Relaxed structures: MoPd7

In MoPd7, one Pd atom in 28 (next to 2 Mo and 10 Pd) was replaced by Cu or Zn. All runs used one cell of 32 atoms, in which the atoms and the lattice relaxed.

MoPd7 (started in Fmmm), relaxed in r2SCAN:
{"group": "C2/m", "cell": {"a": 5.541, "b": 5.54, "c": 8.244, "beta": 109.63}, "sites": [["Mo", "2a", 0, 0, 0], ["Pd", "2b", 0, 0.5, 0], ["Pd", "4i", 0.2484, 0.5, 0.4968], ["Pd", "8j", 0.1296, 0.25, 0.7591]]}

MoPd7 (started in Fmmm), relaxed in PBEsol (doubtful: it relaxed to a cell whose proportions differ from the given one's by over 8%):
{"group": "C2/m", "cell": {"a": 5.5, "b": 5.499, "c": 8.18, "beta": 109.63}, "sites": [["Mo", "2a", 0, 0, 0], ["Pd", "2b", 0, 0.5, 0], ["Pd", "4i", 0.2485, 0.5, 0.497], ["Pd", "8j", 0.1291, 0.25, 0.758]]}

Cu substituting for Pd (next to 2 Mo and 10 Pd) in MoPd7 (Fmmm), 1 in 28, relaxed in r2SCAN:
32
Lattice="-0.0012 -7.8354 -0.0007 7.7744 0.0012 0.0002 -1.9437 -1.9585 7.7793" pbc="T T T"
Pd 2.023 -5.877 0.028
Pd 5.75 -5.877 0.026
Mo 0 -3.917 0.003
Pd 1.927 -1.958 0.004
Pd 5.847 -1.957 0.004
Mo 0.002 -0.001 0.004
Pd -0.001 -5.876 1.849
Pd 1.981 -7.817 1.878
Pd 5.791 -7.816 1.874
Pd 1.982 -3.935 1.876
Pd 5.791 -3.935 1.876
Pd 0 -1.96 1.889
Pd 3.887 -1.958 1.872
Cu 3.886 -5.876 1.957
Pd 1.957 -5.872 3.837
Pd 5.815 -5.879 3.836
Pd -0.007 -7.829 3.907
Pd 3.892 -7.821 3.91
Pd -0.004 -3.923 3.906
Pd 3.889 -3.93 3.908
Pd 1.947 -1.963 3.86
Pd 5.827 -1.953 3.858
Pd 1.942 -7.832 5.874
Pd 5.83 -7.832 5.941
Pd -0.009 -5.881 5.902
Pd 3.895 -5.881 5.905
Pd 1.942 -3.919 5.909
Pd 5.831 -3.918 5.892
Pd -0.007 -1.953 5.903
Pd 3.895 -1.953 5.902
Mo 1.942 -5.857 7.757
Mo 1.942 -1.976 7.756

Cu substituting for Pd (next to 2 Mo and 10 Pd) in MoPd7 (Fmmm), 1 in 28, relaxed in PBEsol (doubtful: it relaxed to a cell whose proportions differ from the given one's by over 8%):
32
Lattice="-0.001 -7.7778 -0.0008 7.7265 0.001 0.0004 -1.9314 -1.9439 7.7133" pbc="T T T"
Mo 0 -7.776 0.003
Pd 1.996 -5.834 0.022
Pd 5.73 -5.835 0.021
Mo 0.001 -3.89 0.002
Pd 1.919 -1.944 0.005
Pd 5.807 -1.942 0.005
Pd 0 -5.832 1.847
Pd 1.965 -7.76 1.869
Pd 5.759 -7.76 1.869
Cu 3.862 -5.834 1.936
Pd 1.967 -3.906 1.868
Pd 5.758 -3.905 1.867
Pd 0 -1.946 1.878
Pd 3.863 -1.944 1.866
Pd 1.944 -5.829 3.811
Pd 5.781 -5.835 3.809
Pd 1.935 -1.948 3.83
Pd 5.792 -1.941 3.828
Pd -0.005 -7.773 3.873
Pd 3.866 -7.764 3.875
Pd -0.003 -3.893 3.872
Pd 3.865 -3.902 3.874
Pd 1.931 -7.774 5.823
Pd -0.007 -5.837 5.843
Pd 3.87 -5.836 5.847
Pd 5.795 -3.888 5.838
Pd -0.005 -1.939 5.845
Pd 3.87 -1.939 5.843
Pd 5.795 -7.775 5.872
Pd 1.931 -3.89 5.85
Mo 1.93 -5.816 7.695
Mo 1.931 -1.96 7.694

Zn substituting for Pd (next to 2 Mo and 10 Pd) in MoPd7 (Fmmm), 1 in 28, relaxed in r2SCAN:
32
Lattice="-0.0008 -7.8505 -0.0006 7.7561 0.0008 -0.0001 -1.9393 -1.9623 7.8109" pbc="T T T"
Mo 0.003 -7.845 0.004
Pd 2.041 -5.889 0.035
Pd 5.716 -5.886 0.029
Mo -0.001 -3.93 0.001
Pd 0 -5.887 1.849
Pd 1.98 -7.837 1.885
Pd 5.774 -7.836 1.877
Pd 1.98 -3.938 1.882
Pd 5.775 -3.938 1.879
Pd 0 -1.963 1.894
Pd 3.878 -1.962 1.872
Zn 3.877 -5.888 2.079
Pd -0.009 -7.851 3.921
Pd 3.886 -7.847 3.938
Pd 1.935 -5.884 3.857
Pd 5.819 -5.892 3.855
Pd -0.007 -3.924 3.918
Pd 3.883 -3.928 3.934
Pd 1.942 -1.966 3.87
Pd 5.814 -1.957 3.869
Pd 1.936 -7.85 5.891
Pd -0.013 -5.896 5.925
Pd 3.889 -5.895 5.922
Pd 1.936 -3.926 5.919
Pd 5.819 -3.925 5.913
Pd -0.013 -1.954 5.923
Pd 3.891 -1.954 5.929
Pd 5.818 -7.849 5.973
Mo 1.939 -5.838 7.755
Pd -0.019 -3.923 7.808
Pd 3.897 -3.925 7.806
Mo 1.936 -2.011 7.754

Zn substituting for Pd (next to 2 Mo and 10 Pd) in MoPd7 (Fmmm), 1 in 28, relaxed in PBEsol (doubtful: it relaxed to a cell whose proportions differ from the given one's by over 8%):
32
Lattice="-0.0006 -7.7919 -0.0006 7.7111 0.0006 -0.0002 -1.9281 -1.9475 7.7416" pbc="T T T"
Mo 0.002 -7.785 0.003
Pd 2.012 -5.844 0.026
Pd 5.7 -5.843 0.022
Mo 0 -3.903 0.001
Pd 0 -5.844 1.848
Pd 1.964 -7.779 1.875
Pd 5.745 -7.779 1.868
Pd 1.964 -3.908 1.873
Pd 5.746 -3.908 1.87
Pd 0.001 -1.948 1.882
Pd 3.855 -1.947 1.866
Zn 3.854 -5.844 2.047
Pd 1.923 -5.84 3.829
Pd 5.785 -5.848 3.827
Pd 1.93 -1.95 3.84
Pd 5.78 -1.943 3.837
Pd -0.008 -7.793 3.885
Pd 3.862 -7.789 3.902
Pd -0.006 -3.894 3.883
Pd 3.86 -3.898 3.898
Pd 1.925 -7.791 5.839
Pd 5.785 -7.79 5.902
Pd -0.011 -5.85 5.864
Pd 3.866 -5.849 5.862
Pd 1.925 -3.896 5.859
Pd 5.785 -3.895 5.856
Pd -0.011 -1.941 5.863
Pd 3.867 -1.941 5.868
Mo 1.926 -5.796 7.69
Pd -0.017 -3.895 7.739
Pd 3.872 -3.896 7.738
Mo 1.925 -1.994 7.69
